Computed properties of NdIrO3 (Pm-3m)

NdIrO3 was derived from NdCoO3 (Pm-3m) by replacing Co by Ir.

VASP relaxed the cell in PBEsol, with PBE PAW potentials (O, Nd, Ir), a 520 eV cutoff, Gaussian smearing of 0.1 eV. That geometry also served for r2SCAN+rVV10 (VASP). A copy was also relaxed with the machine-learned potential SevenNet-0.

Computing times, on virtual CPUs of a shared server
Method | k-points | One run
PBEsol (VASP) | 11×11×11 | 1.8 min on 2 CPUs
r2SCAN+rVV10 (VASP) | 11×11×11 | 19 min on 1 CPU
SevenNet-0 | n/a | under 1 s on 1 CPU
One run is the wall time to compute the 5-atom cell from scratch, at fixed geometry with those k-points, plus any analysis of its bands, orbitals and charges, which differs between methods.

A machine-learned potential finds that this structure, once disturbed, distorts and gains at least 408 meV per atom. The density of states is a broadened average over interpolated bands, and can be 20% or more from the value at the Fermi level itself. PBEsol often misses the gap of magnetic compounds like this one. PBEsol: Without U the 4f levels lie too near the Fermi level. r2SCAN+rVV10: Without U the 4f levels lie too near the Fermi level. Bulk NdIrO3 was computed with parallel spins. At its relaxed geometry under PBEsol, one antiparallel start ends about 25 meV per magnetic atom lower, so the moment, gap and stability given are not the ground state's.

The crystal is cubic (Pm-3m). Its primitive cell in fractional coordinates:
a, b, c = 3.95, 3.95, 3.95 Å; α, β, γ = 90°, 90°, 90°
O 0 0.5 0.5
O 0.5 0 0.5
O 0.5 0.5 0
Ir 0.5 0.5 0.5
Nd 0 0 0

At 0 K, SevenNet-0 finds it unstable, with imaginary vibration at the zone centre (down to 308i cm⁻¹).

Property | PBEsol | SevenNet-0 | r2SCAN+rVV10
Formation energy (eV/atom) | −1.681 | n/a | n/a
Spin moment per atom (μB) | 0.64 | n/a | 0.66
Volume per atom (Å³) | 12.33 | 12.80 | n/a
Density of states at E_F (states/eV per atom) | 1.53 | n/a | 1.32

It has no band gap in PBEsol, and the states at the Fermi level are mainly Nd f and Ir d. All-electron PBE in the program FLEUR disagrees on the density of states at E_F, giving 3.47 states/eV per atom.